MoWAl (I4mm)

MoWAl was derived from MoCrAl (I4mm; itself made from Cr2Al by substitution) by replacing Cr by W.

GPAW relaxed the cell in PBEsol, with GPAW's PBE PAW data sets, plane waves to 550 eV, Gaussian smearing of 0.1 eV. A copy was also relaxed with the machine-learned potential PET-OMat-S, LAK (VASP) and optB88-vdW (VASP).

Computing times, on virtual CPUs of a shared server
Method | k-points | One run
PBEsol (GPAW) | 12×12×12 | 2.4 min on 2 CPUs
optB88-vdW (VASP) | 12×12×12 | not given
LAK (VASP) | 12×12×12 | not given
PET-OMat-S | n/a | under 1 s on 1 CPU
One run is the wall time to compute the 3-atom cell from scratch, at fixed geometry with those k-points, plus any analysis of its bands, orbitals and charges, which differs between methods.

The density of states is a broadened average over interpolated bands, and can be 20% or more from the value at the Fermi level itself. The Fermi velocity is from interpolated bands, which at times puts it 10 to 20% too low.

data_MoWAl
_symmetry_space_group_name_H-M 'I4mm'
_symmetry_Int_Tables_number 107
_cell_length_a 3.228
_cell_length_b 3.228
_cell_length_c 8.818
_cell_angle_alpha 90
_cell_angle_beta 90
_cell_angle_gamma 90
loop_
_atom_site_label
_atom_site_fract_x
_atom_site_fract_y
_atom_site_fract_z
Al1 0 0 0.0005
W1 0 0 0.324
Mo1 0 0 0.6755

At 0 K, PET-OMat-S finds no imaginary vibration in a supercell of 24 atoms.

Property | PBEsol | PET-OMat-S | LAK | optB88-vdW
Formation energy (eV/atom) | −0.063 | −0.077 | −0.094 | −0.075
Volume per atom (Å³) | 15.31 | 15.70 | 15.87 | 15.72
Bulk modulus (GPa) | n/a | 191 | n/a | n/a
Density of states at E_F (states/eV per atom) | 0.77 | n/a | 0.73 | 0.79
Mean Fermi velocity (10⁵ m/s) | 3.5 | n/a | 3.8 | 3.5

It has no band gap in PBEsol, and the states at the Fermi level are mainly Mo d and W d.